Relaxed structures from a DFT study of Li on Si's site in Si3N4 (P63/m)

They can include metastable forms, forms that only their symmetry keeps from distorting, and reference structures, such as a clean host or a free molecule. Many lattices were held, and may come from another functional.

A supercell with the defect (1 Li, 48 N and 35 Si atoms, charge -3), relaxed in r2SCAN:
84
Lattice="3.8027 -6.5864 5.8111 -7.6053 0 5.8111 -3.8027 -6.5864 -5.8111" pbc="T T T"
N -2.806 -8.734 -2.182
N -6.259 -6.42 -2.161
N -2.406 -4.588 -2.184
N -1.142 -10.985 -0.875
Si -3.574 -9.285 -0.72
N -5.179 -8.569 -0.727
N -8.996 -6.805 -0.744
N -1.456 -6.772 -0.732
Si -6.208 -5.429 -0.741
Si -1.594 -5.058 -0.743
N -4.784 -4.445 -0.688
N -1.377 -1.956 -0.732
Li -0.26 -10.503 0.73
N -7.602 -8.773 0.707
N -2.812 -8.732 0.725
N 0.014 -8.628 0.741
Si -6.006 -8.105 0.729
Si -1.356 -7.751 0.728
Si -8.983 -7.717 0.728
N -6.192 -6.381 0.731
N -2.399 -4.589 0.733
Si -3.996 -3.921 0.729
N -3.804 -2.2 0.737
Si -2.219 -1.495 0.72
Si -9.207 -5.056 2.139
Si -2.415 -12 2.194
Si -5.419 -11.655 2.188
N -3.842 -10.991 2.157
Si -3.579 -9.285 2.172
N -5.177 -8.559 2.182
N -8.99 -6.801 2.197
N -1.47 -6.774 2.192
Si -6.22 -5.433 2.185
Si 1.414 -5.419 2.182
Si -1.579 -5.065 2.184
N -7.576 -4.391 2.221
N -4.8 -4.43 2.18
N 0.011 -4.382 2.183
Si -7.404 -2.681 2.181
Si 0.211 -2.664 2.181
N -1.38 -1.968 2.174
N -1.133 -11.005 2.333
N -6.231 -11.206 3.632
Si -0.231 -10.527 3.602
N -7.601 -8.776 3.616
N -2.803 -8.744 3.631
Si -6.016 -8.116 3.645
Si 1.564 -8.116 3.611
Si -1.385 -7.752 3.62
Si -8.981 -7.742 3.645
N -6.178 -6.379 3.64
N 1.339 -6.408 3.602
N -2.426 -4.607 3.635
Si -4.007 -3.914 3.623
N -6.582 -2.175 3.634
N -3.805 -2.209 3.609
Si -2.217 -1.525 3.637
Si -5.178 -1.156 3.629
Si -7.838 -10.507 3.671
N -0.015 -8.794 3.673
N -3.773 -10.978 5.041
Si -5.401 -11.644 5.119
Si -3.599 -9.268 5.077
N -5.159 -8.536 5.087
N -1.439 -6.802 5.084
Si -6.208 -5.422 5.092
Si 1.392 -5.414 5.06
Si -1.604 -5.077 5.09
N -7.597 -4.383 5.096
N -4.819 -4.383 5.065
N -0.038 -4.403 5.085
Si -7.4 -2.664 5.084
N -6.119 -11.235 6.534
N -2.781 -8.778 6.538
Si -6.053 -8.102 6.539
Si -1.387 -7.751 6.533
N 1.37 -6.38 6.532
N -6.101 -6.333 6.534
N -2.451 -4.633 6.532
Si -4.017 -3.902 6.53
N -6.59 -2.158 6.536
N -5.157 -8.534 7.993
N -1.433 -6.802 7.983
N -4.809 -4.382 7.965

A supercell with the defect (1 Li, 120 N and 89 Si atoms, charge -3), relaxed in r2SCAN:
210
Lattice="0 -13.1728 0 -11.408 -6.5864 0 0 0 -14.5277" pbc="T T T"
N -9.928 -17.823 -13.801
N -6.58 -15.375 -13.801
N -11.389 -15.212 -13.801
Si -9.851 -14.691 -13.801
Si -5.195 -14.339 -13.801
N -2.437 -12.962 -13.801
N -9.9 -12.914 -13.801
N -6.273 -11.229 -13.801
Si -7.831 -10.482 -13.801
Li -0.267 -10.501 -13.801
N -7.605 -8.773 -13.801
N -10.394 -8.746 -13.801
N -2.813 -8.73 -13.801
Si -6.006 -8.11 -13.801
Si -1.354 -7.756 -13.801
Si -8.985 -7.715 -13.801
N -6.186 -6.383 -13.801
N -2.415 -4.594 -13.801
Si -4.004 -3.914 -13.801
N -3.806 -2.198 -13.801
Si -2.221 -1.487 -13.801
Si -9.212 -18.228 -12.387
Si -10.015 -12.006 -12.355
Si -5.416 -11.663 -12.354
Si -3.573 -9.286 -12.357
Si -11.205 -9.249 -12.35
Si -7.403 -15.857 -12.346
N -8.954 -15.112 -12.343
N -5.244 -13.391 -12.348
Si -2.415 -11.994 -12.333
N -8.634 -10.956 -12.334
N -3.851 -10.99 -12.35
N -5.181 -8.571 -12.345
N -8.985 -6.804 -12.328
N -1.46 -6.773 -12.334
Si -6.225 -5.432 -12.346
Si -1.592 -5.067 -12.346
N -7.58 -4.394 -12.299
N -4.802 -4.431 -12.349
N 0 -4.381 -12.342
N -1.383 -1.962 -12.345
N -1.147 -10.982 -12.191
N -10.022 -17.781 -10.891
N -6.58 -15.357 -10.887
Si -9.827 -14.7 -10.913
Si -5.188 -14.333 -10.897
N -9.996 -12.96 -10.898
N -2.473 -12.999 -10.871
N -6.247 -11.219 -10.888
Si -7.816 -10.491 -10.888
Si -0.233 -10.515 -10.929
N -10.393 -8.758 -10.889
N -7.599 -8.782 -10.867
N -0.002 -8.777 -10.852
N -2.808 -8.736 -10.887
Si -6.005 -8.113 -10.899
Si -8.981 -7.739 -10.894
Si -1.381 -7.749 -10.909
N -6.178 -6.388 -10.889
N -2.42 -4.598 -10.885
Si -4.012 -3.921 -10.897
N -3.815 -2.211 -10.891
Si -2.229 -1.518 -10.894
Si -9.203 -18.234 -9.458
Si -2.403 -12.014 -9.456
Si -7.397 -15.851 -9.447
N -8.973 -15.132 -9.443
N -5.225 -13.382 -9.438
Si -10.028 -12.021 -9.449
Si -5.387 -11.655 -9.447
N -8.629 -10.995 -9.434
N -3.8 -10.977 -9.435
N -1 -11.01 -9.405
Si -11.203 -9.26 -9.445
Si -3.589 -9.262 -9.448
N -5.182 -8.568 -9.435
N -9.01 -6.793 -9.435
N -1.412 -6.791 -9.439
Si -6.225 -5.436 -9.444
Si -1.59 -5.072 -9.444
N -7.6 -4.395 -9.423
N -4.816 -4.422 -9.438
N 0 -4.39 -9.433
N -1.38 -1.974 -9.439
N -10.015 -17.784 -7.984
N -11.403 -15.369 -7.973
N -6.584 -15.354 -7.988
Si -9.814 -14.696 -7.995
Si -5.187 -14.33 -7.992
N -9.998 -12.967 -7.989
N -2.4 -12.966 -7.986
N -6.229 -11.206 -7.989
Si -7.814 -10.502 -7.989
Si -0.2 -10.506 -7.988
N -10.393 -8.76 -7.988
N -7.608 -8.786 -7.98
N -2.787 -8.756 -7.987
Si -6.014 -8.113 -7.991
Si -8.987 -7.741 -7.991
Si -1.376 -7.746 -7.994
N -6.19 -6.387 -7.987
N -2.425 -4.617 -7.987
Si -4.01 -3.914 -7.992
N -3.804 -2.197 -7.987
Si -2.214 -1.511 -7.992
Si -9.188 -18.239 -6.537
Si -7.393 -15.85 -6.537
N -8.972 -15.136 -6.537
N -5.217 -13.381 -6.537
Si -10.027 -12.021 -6.537
Si -2.41 -12.016 -6.537
Si -5.388 -11.654 -6.537
N -8.623 -11.003 -6.537
N -3.799 -10.978 -6.537
N -1.008 -11.002 -6.537
Si -11.202 -9.26 -6.537
Si -3.588 -9.261 -6.537
N -5.179 -8.563 -6.537
N -9.011 -6.794 -6.537
N -1.408 -6.794 -6.537
Si -6.218 -5.436 -6.537
Si -1.591 -5.072 -6.537
N -7.594 -4.394 -6.537
N -4.814 -4.417 -6.537
N 0 -4.391 -6.537
N -1.378 -1.97 -6.537
N -10.015 -17.784 -5.091
N -11.403 -15.369 -5.101
N -6.584 -15.354 -5.087
Si -9.814 -14.696 -5.079
Si -5.187 -14.33 -5.082
N -9.998 -12.967 -5.085
N -2.4 -12.966 -5.089
N -6.229 -11.206 -5.086
Si -7.814 -10.502 -5.085
Si -0.2 -10.506 -5.086
N -10.393 -8.76 -5.087
N -7.608 -8.786 -5.094
N -2.787 -8.756 -5.087
Si -6.014 -8.113 -5.084
Si -8.987 -7.741 -5.083
Si -1.376 -7.746 -5.08
N -6.19 -6.387 -5.087
N -2.425 -4.617 -5.088
Si -4.01 -3.914 -5.083
N -3.804 -2.197 -5.087
Si -2.214 -1.511 -5.083
N -1 -11.01 -3.67
N -7.6 -4.395 -3.652
Si -9.203 -18.234 -3.616
Si -7.397 -15.851 -3.628
N -8.973 -15.132 -3.632
N -5.225 -13.382 -3.636
Si -10.028 -12.021 -3.626
Si -2.403 -12.014 -3.618
Si -5.387 -11.655 -3.627
N -8.629 -10.995 -3.64
N -3.8 -10.977 -3.64
Si -11.203 -9.26 -3.63
Si -3.589 -9.262 -3.626
N -5.182 -8.568 -3.639
N -9.01 -6.793 -3.64
N -1.412 -6.791 -3.636
Si -6.225 -5.436 -3.63
Si -1.59 -5.072 -3.63
N -4.816 -4.422 -3.636
N 0 -4.39 -3.642
N -1.38 -1.974 -3.636
N -10.022 -17.781 -2.184
N -6.58 -15.357 -2.187
Si -9.827 -14.7 -2.161
Si -5.188 -14.333 -2.178
N -9.996 -12.96 -2.176
N -2.473 -12.999 -2.203
N -6.247 -11.218 -2.187
Si -7.816 -10.491 -2.186
N -10.393 -8.758 -2.185
N -7.599 -8.782 -2.206
N -0.002 -8.777 -2.222
N -2.808 -8.736 -2.187
Si -6.005 -8.113 -2.176
Si -8.981 -7.739 -2.18
Si -1.381 -7.749 -2.165
N -6.178 -6.388 -2.185
N -2.42 -4.598 -2.189
Si -4.012 -3.921 -2.177
N -3.815 -2.211 -2.183
Si -2.229 -1.518 -2.181
Si -0.234 -10.515 -2.146
N -1.147 -10.982 -0.884
N -7.58 -4.394 -0.775
Si -9.212 -18.228 -0.687
Si -7.403 -15.857 -0.728
N -8.954 -15.112 -0.731
N -5.244 -13.391 -0.727
Si -10.015 -12.006 -0.719
Si -2.415 -11.994 -0.742
Si -5.416 -11.663 -0.72
N -8.634 -10.956 -0.741
N -3.851 -10.99 -0.724
Si -3.573 -9.286 -0.717
Si -11.205 -9.249 -0.724
N -5.181 -8.571 -0.729
N -8.985 -6.804 -0.747
N -1.46 -6.773 -0.74
Si -6.225 -5.431 -0.729
Si -1.592 -5.067 -0.728
N -4.802 -4.431 -0.726
N 0 -4.381 -0.732
N -1.383 -1.962 -0.729

A supercell with the defect (1 Li, 48 N and 35 Si atoms, charge -3), relaxed in HSE06:
84
Lattice="3.7991 -6.5802 5.8041 -7.5982 0 5.8041 -3.7991 -6.5802 -5.8041" pbc="T T T"
N -2.803 -8.727 -2.179
N -6.255 -6.418 -2.158
N -2.406 -4.585 -2.18
N -1.148 -10.975 -0.875
Si -3.569 -9.28 -0.718
N -5.173 -8.565 -0.725
N -8.988 -6.799 -0.742
N -1.455 -6.765 -0.73
Si -6.204 -5.427 -0.739
Si -1.594 -5.053 -0.741
N -4.782 -4.444 -0.686
N -1.376 -1.957 -0.73
Li -0.265 -10.494 0.73
N -7.596 -8.767 0.707
N -2.81 -8.724 0.726
N 0.014 -8.62 0.742
Si -6 -8.102 0.729
Si -8.973 -7.71 0.729
Si -1.355 -7.744 0.729
N -6.186 -6.378 0.731
N -2.399 -4.586 0.733
Si -3.995 -3.919 0.73
N -3.802 -2.2 0.738
Si -2.218 -1.498 0.72
Si -9.199 -5.052 2.138
Si -2.418 -11.993 2.193
Si -5.417 -11.644 2.186
N -3.841 -10.983 2.155
Si -3.574 -9.28 2.171
N -5.172 -8.555 2.181
N -8.981 -6.795 2.196
N -1.47 -6.768 2.191
Si -6.216 -5.431 2.183
Si 1.41 -5.417 2.182
Si -1.579 -5.06 2.182
N -7.57 -4.389 2.22
N -4.799 -4.428 2.178
N 0.01 -4.379 2.181
Si -7.396 -2.681 2.179
Si 0.212 -2.664 2.18
N -1.379 -1.969 2.173
N -1.138 -10.995 2.333
N -6.229 -11.197 3.63
Si -0.235 -10.518 3.599
N -7.595 -8.77 3.612
N -2.8 -8.737 3.628
Si -6.01 -8.113 3.642
Si 1.562 -8.113 3.608
Si -8.972 -7.736 3.642
Si -1.383 -7.745 3.616
N -6.174 -6.377 3.637
N 1.336 -6.406 3.6
N -2.427 -4.604 3.631
Si -4.007 -3.911 3.619
N -6.576 -2.175 3.631
N -3.802 -2.209 3.605
Si -2.215 -1.529 3.633
Si -5.173 -1.156 3.626
Si -7.835 -10.498 3.667
N -0.016 -8.788 3.671
N -3.77 -10.97 5.036
Si -5.397 -11.633 5.114
Si -3.595 -9.262 5.072
N -5.154 -8.53 5.082
N -1.439 -6.796 5.079
Si -6.205 -5.42 5.087
Si 1.386 -5.413 5.055
Si -1.605 -5.072 5.085
N -7.591 -4.381 5.091
N -4.818 -4.381 5.06
N -0.04 -4.401 5.081
Si -7.392 -2.664 5.079
N -6.114 -11.226 6.527
N -2.778 -8.771 6.531
Si -6.047 -8.097 6.533
Si -1.385 -7.744 6.526
N 1.366 -6.378 6.526
N -6.096 -6.329 6.528
N -2.453 -4.63 6.525
Si -4.017 -3.899 6.523
N -6.583 -2.157 6.53
N -5.152 -8.528 7.985
N -1.433 -6.796 7.974
N -4.807 -4.38 7.956

A supercell with the defect (1 Li, 48 N and 35 Si atoms, charge -3), relaxed in PBEsol:
84
Lattice="3.8129 -6.6042 5.8211 -7.6259 0 5.8211 -3.8129 -6.6042 -5.8211" pbc="T T T"
N -2.805 -8.753 -2.185
N -6.281 -6.451 -2.166
N -2.42 -4.592 -2.187
N -1.166 -11.004 -0.87
Si -3.569 -9.318 -0.721
N -5.184 -8.606 -0.727
N -9.018 -6.813 -0.744
N -1.455 -6.782 -0.73
Si -6.232 -5.455 -0.743
Si -1.603 -5.062 -0.742
N -4.806 -4.464 -0.689
N -1.374 -1.971 -0.733
Li -0.279 -10.534 0.733
N -7.623 -8.798 0.708
N -2.813 -8.75 0.728
N 0.013 -8.665 0.746
Si -6.017 -8.142 0.731
Si -1.354 -7.767 0.731
Si -8.999 -7.729 0.731
N -6.212 -6.411 0.732
N -2.412 -4.594 0.736
Si -4.019 -3.933 0.733
N -3.815 -2.209 0.741
Si -2.222 -1.514 0.722
Si -9.237 -5.059 2.143
Si -2.433 -12.045 2.199
Si -5.443 -11.678 2.192
N -3.857 -11.025 2.159
Si -3.575 -9.318 2.177
N -5.184 -8.595 2.188
N -9.01 -6.808 2.202
N -1.471 -6.785 2.196
Si -6.246 -5.46 2.189
Si 1.41 -5.444 2.189
Si -1.587 -5.069 2.189
N -7.599 -4.406 2.228
N -4.826 -4.447 2.184
N 0.012 -4.395 2.189
Si -7.411 -2.692 2.186
Si 0.224 -2.675 2.186
N -1.378 -1.985 2.178
N -1.155 -11.027 2.334
N -6.259 -11.23 3.641
Si -0.245 -10.555 3.61
N -7.622 -8.802 3.621
N -2.801 -8.766 3.639
Si 1.572 -8.153 3.619
Si -1.381 -7.765 3.627
N -6.199 -6.41 3.648
N 1.337 -6.438 3.612
N -2.442 -4.614 3.641
Si -4.032 -3.924 3.629
N -6.589 -2.182 3.641
N -3.815 -2.217 3.615
Si -2.218 -1.546 3.644
Si -5.184 -1.151 3.636
Si -7.874 -10.533 3.68
N -0.015 -8.822 3.686
Si -6.027 -8.152 3.652
Si -8.997 -7.755 3.653
N -3.784 -11.01 5.048
Si -5.42 -11.664 5.129
Si -3.597 -9.297 5.087
N -5.167 -8.569 5.098
N -1.443 -6.813 5.094
Si -6.235 -5.449 5.102
Si 1.384 -5.44 5.071
Si -1.617 -5.082 5.1
N -7.619 -4.397 5.107
N -4.846 -4.398 5.074
N -0.042 -4.42 5.096
Si -7.408 -2.675 5.094
N -6.15 -11.25 6.546
Si -1.383 -7.765 6.545
N -6.119 -6.363 6.548
N 1.368 -6.41 6.545
N -2.47 -4.641 6.544
Si -4.043 -3.911 6.542
N -6.597 -2.162 6.549
N -2.777 -8.804 6.55
Si -6.066 -8.138 6.553
N -5.163 -8.565 8.008
N -1.437 -6.812 7.998
N -4.834 -4.395 7.982
